Relaxed structures: HfMoN2

Films of HfMoN2 with (11-20) faces were cut to different thicknesses. Each has the bulk's composition, and bare surfaces. The in-plane lattice was held at the bulk's, and all atoms relaxed.

HfMoN2 (P-6m2), relaxed in PBEsol (VASP):
{"group": "P-6m2", "cell": {"a": 2.975, "c": 5.498}, "sites": [["Hf", "1d", "1/3", "2/3", 0.5], ["Mo", "1a", 0, 0, 0], ["N", "2i", "2/3", "1/3", 0.2375]]}

The (11-20) surface of HfMoN2 (P-6m2), 4.5 Å film, relaxed in PBEsol (VASP):
12
Lattice="5.4977 0 0 0 5.1534 0 0 0 15.9754" pbc="T T F"
Hf 2.749 4.054 6.494
N 1.319 2.615 6.592
N 4.178 2.615 6.592
Mo 0 1.125 6.842
Hf 2.749 1.62 7.988
Mo 0 3.6 7.988
N 1.462 5.017 7.988
N 4.036 5.017 7.988
Mo 0 1.125 9.134
N 1.319 2.615 9.384
N 4.178 2.615 9.384
Hf 2.749 4.054 9.481

The (11-20) surface of HfMoN2 (P-6m2), 6.0 Å film, relaxed in PBEsol (VASP):
16
Lattice="5.4977 0 0 0 5.1534 0 0 0 17.463" pbc="T T F"
Hf 2.749 4.073 6.475
N 1.315 2.606 6.551
N 4.183 2.606 6.551
Mo 0 1.119 6.76
Hf 2.749 1.642 7.936
Mo 0 3.517 7.984
N 1.366 5.102 7.971
N 4.132 5.102 7.971
Mo 0 0.94 9.48
N 1.366 2.526 9.492
N 4.132 2.526 9.492
Hf 2.749 4.218 9.527
Mo 0 3.696 10.703
N 1.315 0.029 10.912
N 4.183 0.029 10.912
Hf 2.749 1.496 10.988

The (11-20) surface of HfMoN2 (P-6m2), 7.4 Å film, relaxed in PBEsol (VASP):
20
Lattice="5.4977 0 0 0 5.1534 0 0 0 18.9507" pbc="T T F"
Hf 2.749 4.089 6.467
N 1.303 2.631 6.552
N 4.195 2.631 6.552
Mo 0 1.106 6.755
Hf 2.749 1.665 7.897
Mo 0 3.525 7.984
N 1.338 5.118 7.99
N 4.16 5.118 7.99
Mo 0 0.789 9.475
N 1.324 2.541 9.475
N 4.174 2.541 9.475
Hf 2.749 4.208 9.475
Mo 0 3.525 10.967
N 1.338 5.118 10.961
N 4.16 5.118 10.961
Hf 2.749 1.665 11.054
Mo 0 1.106 12.195
N 1.303 2.631 12.399
N 4.195 2.631 12.399
Hf 2.749 4.089 12.484

The (11-20) surface of HfMoN2 (P-6m2), 8.9 Å film, relaxed in PBEsol (VASP):
24
Lattice="5.4977 0 0 0 5.1534 0 0 0 20.4384" pbc="T T F"
N 1.305 2.638 6.545
N 4.193 2.638 6.545
Hf 2.749 4.093 6.458
Mo 0 1.108 6.78
Hf 2.749 1.675 7.876
Mo 0 3.539 7.98
N 1.329 5.131 8.003
N 4.169 5.131 8.003
Hf 2.749 4.242 9.449
Mo 0 0.813 9.519
N 1.324 2.533 9.483
N 4.173 2.533 9.483
Mo 0 3.39 10.92
Hf 2.749 1.666 10.99
N 1.324 5.11 10.955
N 4.173 5.11 10.955
N 1.329 2.554 12.435
N 4.169 2.554 12.435
Mo 0 0.962 12.458
Hf 2.749 4.252 12.562
Mo 0 3.685 13.659
N 1.305 0.061 13.893
N 4.193 0.061 13.893
Hf 2.749 1.516 13.98
